FeNbGe2 (P4/nmm)

The starting structure is a calculated one from the Alexandria database (agm005792617).

The geometry is from PBEsol (our DFT code, 420 eV cutoff) under symmetry constraints. Single-point runs followed with the hybrid HSE06 (our DFT code). Values from the machine-learned potential PET-OMat-S and r2SCAN (our DFT code) follow a separate relaxation.

Computing times, on virtual CPUs of a shared AMD EPYC server
Method | k-points | One run
PBEsol (our DFT code) | 11×11×4 | 64 s on 1 CPU
r2SCAN (our DFT code) | 11×11×4 | 54 s on 1 CPU
v2-sregTM (VASP) | 11×11×4 | not given
HSE06 (our DFT code) | 10×10×4 | 56 s on 16 CPUs
PET-OMat-S | n/a | under 1 s on 1 CPU
PBEsol+DMFT (w2dynamics) | 10×10×4 | not given
One run is the wall time to compute the 8-atom cell from scratch, at fixed geometry with those k-points, plus any analysis of its bands, orbitals and charges, which differs between methods. DMFT's k-points and times are for primitive cells, which can have fewer atoms, and one run covers its bands and all the iterations of its loop.

HSE06 tends to make a metal's bands too wide and its moments too large, so a GGA is often nearer to measurement. The density of states is a broadened average over interpolated bands, and can be 20% or more from the value at the Fermi level itself. Bulk FeNbGe2 was computed with parallel spins. At its relaxed geometry under PBEsol, the lower of two antiparallel starts ends about 15 meV per magnetic atom higher, and no other order was tried.

Property | PBEsol | HSE06 | PET-OMat-S | r2SCAN
Formation energy (eV/atom) | −0.328 | n/a | −0.250 | −0.285
Spin moment per atom (μB) | 0.66 | 0.76 | n/a | 0.73
Volume per atom (Å³) | 14.86 | n/a | 15.52 | 15.29
Bulk modulus (GPa) | 163 | n/a | 131 | 155
Density of states at E_F (states/eV per atom) | 0.59 | 0.18 | n/a | 0.37
Shear modulus (GPa) | 84 | n/a | 54 | 86
Debye temperature from elasticity (K) | 433 | n/a | 350 | 438
Highest phonon at Γ (cm⁻¹) | 275 | n/a | 251 | 271

It has no band gap in PBEsol, and the states at the Fermi level are mainly Fe d and Nb d. It has none in HSE06 either. Dynamical mean-field theory (PBEsol+DMFT in w2dynamics; U = 6.6 eV and J = 0.82 eV on Fe d; U = 3 eV and J = 0.48 eV on Nb d) describes the paramagnet at 600 K. Such results depend on U and J. The paramagnet is a bad metal, in which d electrons of Fe scatter too strongly to form quasiparticles, so it has no mass enhancement. It has unscreened d moments of up to 1.7 μB.

At 0 K, PBEsol finds no imaginary vibration at the zone centre.

Tetragonal, P4/nmm (No. 129, origin choice 1), with a = 3.625 Å, c = 9.048 Å
Fe 2a (0, 0, 0)
Ge 2b (0, 0, 1/2), 2c (0, 1/2, 0.183)
Nb 2c (1/2, 0, 0.274)